Relaxed structures: Sr2MgSn

Films of Sr2MgSn with (110) faces were cut to different thicknesses. Each has the bulk's composition, and bare surfaces. The in-plane lattice was held at the bulk's, and all atoms relaxed.

Sr2MgSn (Fm-3m), relaxed in PBEsol:
{"group": "Fm-3m", "cell": {"a": 8.018}, "sites": [["Mg", "4a", 0, 0, 0], ["Sn", "4b", 0, 0, 0.5], ["Sr", "8c", 0.25, 0.25, 0.25]]}

Sr2MgSn (Fm-3m), relaxed in r2SCAN+D3(BJ)-ATM:
{"group": "Fm-3m", "cell": {"a": 8.078}, "sites": [["Mg", "4a", 0, 0, 0], ["Sn", "4b", 0, 0, 0.5], ["Sr", "8c", 0.25, 0.25, 0.25]]}

The (110) surface of Sr2MgSn (Fm-3m), 8.5 Å film, relaxed in r2SCAN:
12
Lattice="5.7472 0 0 0 8.1277 0 0 0 18.6717" pbc="T T F"
Mg 2.874 4.064 6.342
Sr 0 1.939 6.414
Sr 0 6.189 6.414
Sn 2.874 0 6.586
Mg 0 0 9.336
Sr 2.874 2.064 9.336
Sn 0 4.064 9.336
Sr 2.874 6.064 9.336
Sn 2.874 0 12.086
Sr 0 1.939 12.257
Mg 2.874 4.064 12.33
Sr 0 6.189 12.257

The (110) surface of Sr2MgSn (Fm-3m), 8.5 Å film, relaxed in PBEsol:
12
Lattice="5.6698 0 0 0 8.0183 0 0 0 18.6717" pbc="T T F"
Sr 0 1.92 6.449
Mg 2.835 4.009 6.427
Sr 0 6.099 6.449
Sn 2.835 0 6.617
Mg 0 0 9.336
Sr 2.835 2.033 9.336
Sn 0 4.009 9.336
Sr 2.835 5.985 9.336
Sn 2.835 0 12.055
Sr 0 1.92 12.223
Mg 2.835 4.009 12.244
Sr 0 6.099 12.223

The (110) surface of Sr2MgSn (Fm-3m), 8.5 Å film, relaxed in r2SCAN+D3(BJ)-ATM:
12
Lattice="5.7121 0 0 0 8.0781 0 0 0 18.6717" pbc="T T F"
Sr 0 1.93 6.418
Mg 2.856 4.039 6.358
Sr 0 6.148 6.418
Sn 2.856 0 6.597
Mg 0 0 9.336
Sr 2.856 2.054 9.336
Sn 0 4.039 9.336
Sr 2.856 6.024 9.336
Sn 2.856 0 12.074
Sr 0 1.93 12.254
Mg 2.856 4.039 12.313
Sr 0 6.148 12.254

The (110) surface of Sr2MgSn (Fm-3m), 11.3 Å film, relaxed in r2SCAN:
16
Lattice="5.7472 0 0 0 8.1277 0 0 0 21.5076" pbc="T T F"
Sr 0 1.987 6.209
Sr 0 6.141 6.209
Mg 2.874 4.064 6.521
Sn 2.874 0 6.746
Mg 0 0 8.983
Sn 0 4.064 9.048
Sr 2.874 2.056 9.465
Sr 2.874 6.072 9.465
Sr 0 2.008 12.043
Sr 0 6.12 12.043
Sn 2.874 0 12.46
Mg 2.874 4.064 12.524
Sn 0 4.064 14.761
Mg 0 0 14.987
Sr 2.874 2.077 15.299
Sr 2.874 6.051 15.299

The (110) surface of Sr2MgSn (Fm-3m), 11.3 Å film, relaxed in PBEsol:
16
Lattice="5.6698 0 0 0 8.0183 0 0 0 21.5076" pbc="T T F"
Sr 0 1.956 6.262
Sr 0 6.062 6.262
Mg 2.835 4.009 6.63
Sn 2.835 0 6.786
Mg 0 0 9.016
Sn 0 4.009 9.078
Sr 2.835 2.022 9.488
Sr 2.835 5.996 9.488
Sr 0 1.987 12.019
Sr 0 6.031 12.019
Sn 2.835 0 12.43
Mg 2.835 4.009 12.492
Sn 0 4.009 14.722
Mg 0 0 14.878
Sr 2.835 2.053 15.245
Sr 2.835 5.965 15.245

The (110) surface of Sr2MgSn (Fm-3m), 11.3 Å film, relaxed in r2SCAN+D3(BJ)-ATM:
16
Lattice="5.7121 0 0 0 8.0781 0 0 0 21.5076" pbc="T T F"
Sr 0 1.978 6.201
Sr 0 6.1 6.201
Mg 2.856 4.039 6.568
Sn 2.856 0 6.769
Mg 0 0 8.969
Sn 0 4.039 9.039
Sr 2.856 2.041 9.486
Sr 2.856 6.037 9.486
Sr 0 1.998 12.022
Sr 0 6.08 12.022
Sn 2.856 0 12.468
Mg 2.856 4.039 12.539
Sn 0 4.039 14.738
Mg 0 0 14.94
Sr 2.856 2.061 15.307
Sr 2.856 6.017 15.307

The (110) surface of Sr2MgSn (Fm-3m), 14.2 Å film, relaxed in r2SCAN:
20
Lattice="5.7472 0 0 0 8.1277 0 0 0 24.3435" pbc="T T F"
Sr 0 1.967 6.329
Mg 2.874 4.064 6.254
Sr 0 6.161 6.329
Sn 2.874 0 6.608
Mg 0 0 9.18
Sn 0 4.064 9.242
Sr 2.874 2.054 9.311
Sr 2.874 6.074 9.311
Sn 2.874 0 12.172
Sr 0 1.992 12.172
Mg 2.874 4.064 12.172
Sr 0 6.135 12.172
Sr 2.874 2.054 15.033
Sr 2.874 6.074 15.033
Sn 0 4.064 15.101
Mg 0 0 15.163
Sn 2.874 0 17.736
Sr 0 1.967 18.014
Sr 0 6.161 18.014
Mg 2.874 4.064 18.09

The (110) surface of Sr2MgSn (Fm-3m), 14.2 Å film, relaxed in PBEsol:
20
Lattice="5.6698 0 0 0 8.0183 0 0 0 24.3435" pbc="T T F"
Sr 0 1.942 6.4
Mg 2.835 4.009 6.407
Sr 0 6.076 6.4
Sn 2.835 0 6.677
Mg 0 0 9.22
Sn 0 4.009 9.274
Sr 2.835 2.024 9.356
Sr 2.835 5.994 9.356
Sn 2.835 0 12.172
Sr 0 1.971 12.172
Mg 2.835 4.009 12.172
Sr 0 6.047 12.172
Sr 2.835 2.024 14.987
Sr 2.835 5.994 14.987
Mg 0 0 15.123
Sn 0 4.009 15.069
Sn 2.835 0 17.666
Sr 0 1.942 17.943
Mg 2.835 4.009 17.937
Sr 0 6.076 17.943

The (110) surface of Sr2MgSn (Fm-3m), 14.2 Å film, relaxed in r2SCAN+D3(BJ)-ATM:
20
Lattice="5.7121 0 0 0 8.0781 0 0 0 24.3435" pbc="T T F"
Sr 0 1.96 6.338
Mg 2.856 4.039 6.3
Sr 0 6.118 6.338
Sn 2.856 0 6.646
Mg 0 0 9.184
Sr 2.856 2.044 9.333
Sn 0 4.039 9.258
Sr 2.856 6.034 9.333
Sn 2.856 0 12.172
Sr 0 1.983 12.172
Mg 2.856 4.039 12.172
Sr 0 6.095 12.172
Sr 2.856 2.044 15.01
Sr 2.856 6.034 15.01
Sn 0 4.039 15.086
Mg 0 0 15.16
Sn 2.856 0 17.697
Sr 0 1.96 18.005
Mg 2.856 4.039 18.043
Sr 0 6.118 18.005

The (110) surface of Sr2MgSn (Fm-3m), 17.0 Å film, relaxed in r2SCAN:
24
Lattice="5.7472 0 0 0 8.1277 0 0 0 27.1794" pbc="T T F"
Sr 0 1.987 6.154
Sr 0 6.141 6.154
Mg 2.874 4.064 6.385
Sn 2.874 0 6.657
Mg 0 0 8.924
Sn 0 4.064 9.023
Sr 2.874 2.055 9.362
Sr 2.874 6.073 9.362
Sr 0 2.03 11.966
Sr 0 6.098 11.966
Sn 2.874 0 12.363
Mg 2.874 4.064 12.405
Mg 0 0 14.774
Sn 0 4.064 14.817
Sr 2.874 2.034 15.214
Sr 2.874 6.094 15.214
Sr 0 2.009 17.818
Sr 0 6.119 17.818
Sn 2.874 0 18.157
Mg 2.874 4.064 18.256
Sn 0 4.064 20.523
Mg 0 0 20.795
Sr 2.874 2.077 21.025
Sr 2.874 6.05 21.025

The (110) surface of Sr2MgSn (Fm-3m), 17.0 Å film, relaxed in PBEsol:
24
Lattice="5.6698 0 0 0 8.0183 0 0 0 27.1794" pbc="T T F"
Sr 0 1.956 6.258
Sr 0 6.063 6.258
Mg 2.835 4.009 6.548
Sn 2.835 0 6.742
Mg 0 0 9.01
Sn 0 4.009 9.101
Sr 2.835 2.021 9.429
Sr 2.835 5.997 9.429
Sr 0 2.003 12
Sr 0 6.015 12
Sn 2.835 0 12.361
Mg 2.835 4.009 12.402
Mg 0 0 14.777
Sn 0 4.009 14.818
Sr 2.835 2.006 15.18
Sr 2.835 6.012 15.18
Sr 0 1.988 17.75
Sr 0 6.03 17.75
Sn 2.835 0 18.078
Mg 2.835 4.009 18.17
Sn 0 4.009 20.437
Mg 0 0 20.631
Sr 2.835 2.053 20.921
Sr 2.835 5.965 20.921

The (110) surface of Sr2MgSn (Fm-3m), 17.0 Å film, relaxed in r2SCAN+D3(BJ)-ATM:
24
Lattice="5.7121 0 0 0 8.0781 0 0 0 27.1794" pbc="T T F"
Sr 0 1.978 6.166
Sr 0 6.1 6.166
Mg 2.856 4.039 6.442
Sn 2.856 0 6.697
Mg 0 0 8.932
Sn 0 4.039 9.035
Sr 2.856 2.042 9.398
Sr 2.856 6.036 9.398
Sr 0 2.019 11.965
Sr 0 6.059 11.965
Sn 2.856 0 12.378
Mg 2.856 4.039 12.426
Mg 0 0 14.754
Sn 0 4.039 14.802
Sr 2.856 2.02 15.214
Sr 2.856 6.058 15.214
Sr 0 1.997 17.782
Sr 0 6.081 17.782
Sn 2.856 0 18.145
Mg 2.856 4.039 18.248
Sn 0 4.039 20.483
Mg 0 0 20.738
Sr 2.856 2.061 21.013
Sr 2.856 6.017 21.013
